Crystal record: CaCe2S3 (P-3m1)

CaCe2S3 was derived from CaLa2S3 (P-3m1) by replacing La by Ce.

How was it computed?
Structure relaxed by PBEsol in our DFT code. Also run on that structure: PBEsol+SOC (VASP). Relaxed separately: the hybrid HSE06 (our DFT code) and the machine-learned potential PET-OMat-S.

Computing times, on virtual CPUs of a shared AMD EPYC server
Method | k-points | One run
PBEsol (our DFT code) | 11×11×4 | 37 s on 1 CPU
PBEsol+SOC (VASP) | 11×11×4 | not given
r2SCAN (our DFT code) | 11×11×4 | 86 s on 1 CPU
HSE06 (our DFT code) | 9×9×3 | 2.4 min on 12 CPUs
PET-OMat-S | n/a | under 1 s on 1 CPU
One run is the wall time to compute the 6-atom cell from scratch, at fixed geometry with those k-points, plus any analysis of its bands, orbitals and charges, which differs between methods.

The formation energy's elemental references include the S8 molecule. HSE06 tends to make a metal's bands too wide and its moments too large, so a GGA is often nearer to measurement. The density of states is a broadened average over interpolated bands, and can be 20% or more from the value at the Fermi level itself. The spins were started parallel, and another order may lie lower. A review of the runs doubts the density of states from HSE06 (our DFT code), as the run may have ended in a false, metastable or unconverged electronic or spin state.

What does the calculation predict?
Formation energy (eV/atom): PBEsol gives −2.093, PET-OMat-S gives −2.051
Spin moment per atom (μB): PBEsol gives 0.12, HSE06 gives 0.45, PBEsol+SOC gives 0.11
Volume per atom (Å³): PBEsol gives 22.12, PET-OMat-S gives 23.29
Bulk modulus (GPa): PBEsol gives 71, PET-OMat-S gives 66
Density of states at E_F (states/eV per atom): PBEsol gives 2.24, HSE06 gives 0.70, PBEsol+SOC gives 2.45
Shear modulus (GPa): PBEsol gives 49, PET-OMat-S gives 41
Debye temperature from elasticity (K): PBEsol gives 359, PET-OMat-S gives 334

It has no band gap in PBEsol. It has none in HSE06 either.

What is known of its stability?
At 0 K, PBEsol finds no imaginary vibration at the zone centre.

Where are the atoms?
data_CaCe2S3
_symmetry_space_group_name_H-M 'P-3m1'
_symmetry_Int_Tables_number 164
_cell_length_a 3.95
_cell_length_b 3.95
_cell_length_c 9.821
_cell_angle_alpha 90
_cell_angle_beta 90
_cell_angle_gamma 120
loop_
_atom_site_label
_atom_site_fract_x
_atom_site_fract_y
_atom_site_fract_z
S1 0 0 0.5
S2 0.6667 0.3333 0.1648
Ca1 0 0 0
Ce1 0.3333 0.6667 0.3393